Magnetic moments of Eu2Pd4Bi5 (P21/m)

The starting structure is that of Ce2Pd4In5 (P21/m), with Ce replaced by Eu, and In replaced by Bi.

Method
VASP relaxed the atoms and the lattice in PBE+U, with PBE PAW potentials (Pd, Eu, Bi), a 520 eV cutoff, Gaussian smearing of 0.1 eV, U = 6 eV on Eu f and 3×6×3 k-points along the computed cell's own vectors. The spins are collinear and spin–orbit coupling is left out, so no moment has an orbital part. An atom's moment is the part within a sphere round it, so the atoms' moments needn't add up to the cell's. In a test, a search of spin orders like the one below ended with antiparallel spins for three in four known antiferromagnets, and with parallel ones for seven in eight ferromagnets.

Computing times, on virtual CPUs of a shared Intel Xeon server
Method | k-points | Work | Runs | Total CPU time
PBE+U (VASP) | 3×6×3 | 1 cell of 22 atoms, relaxed | 5 | 48 h
A total includes any relaxation, mostly from another method's geometry, and further runs for band edges, spin states, other properties or references, whose cells and meshes can differ.

The PBE+U formation energy is against the pure elements, each relaxed by the same method, and has no fitted corrections. In a test on known compounds, such values lay typically 0.05 eV per atom from measured enthalpies, and over 0.18 in one case of ten. It doesn't show whether the crystal is stable against other compounds.

Structure
The crystal is monoclinic, P21/m (No. 11), with a = 10.783 Å, b = 4.659 Å, c = 11.346 Å, β = 99.6°. These and the sites are of the conventional cell, and the computed one has 22 atoms.

Element | Site | Position | Spin moment in PBE+U (μB)
Pd | 2e | 0.0055, 1/4, 0.1714 | 0.00
Pd | 2e | 0.1738, 1/4, 0.5423 | 0.00
Pd | 2e | 0.5585, 1/4, 0.1722 | −0.01
Pd | 2e | 0.6690, 1/4, 0.5013 | 0.00
Eu | 2e | 0.3005, 1/4, 0.2971 | 6.74
Eu | 2e | 0.2307, 1/4, 0.9052 | 6.74
Bi | 2e | 0.0671, 3/4, 0.3804 | 0.00
Bi | 2e | 0.8047, 1/4, 0.3089 | 0.00
Bi | 2e | 0.4202, 3/4, 0.0834 | 0.00
Bi | 2e | 0.4511, 1/4, 0.6163 | 0.00
Bi | 2e | 0.1126, 3/4, 0.0859 | 0.00

Results
Net spin moment of the 22-atom cell: PBE+U gives 28.44 μB
Formation energy: PBE+U gives −0.507 eV/atom
Volume: PBE+U gives 25.54 Å³ per atom

In PBE+U the state given has parallel spins, and no gap or one of under 0.1 eV. Its spins started with sizes of 7 μB on Eu. The crystal was first relaxed from a start with parallel spins, and two other patterns of signs were then tried at that geometry. The first state is the one given. The nearest other had antiparallel spins that cancel, and lay within 1 meV per atom of Eu of it, above or below. So small a difference leaves the true order open. The relaxation kept the symmetry of the atoms and their starting spins. Any distortions of under 0.02 Å were then averaged out.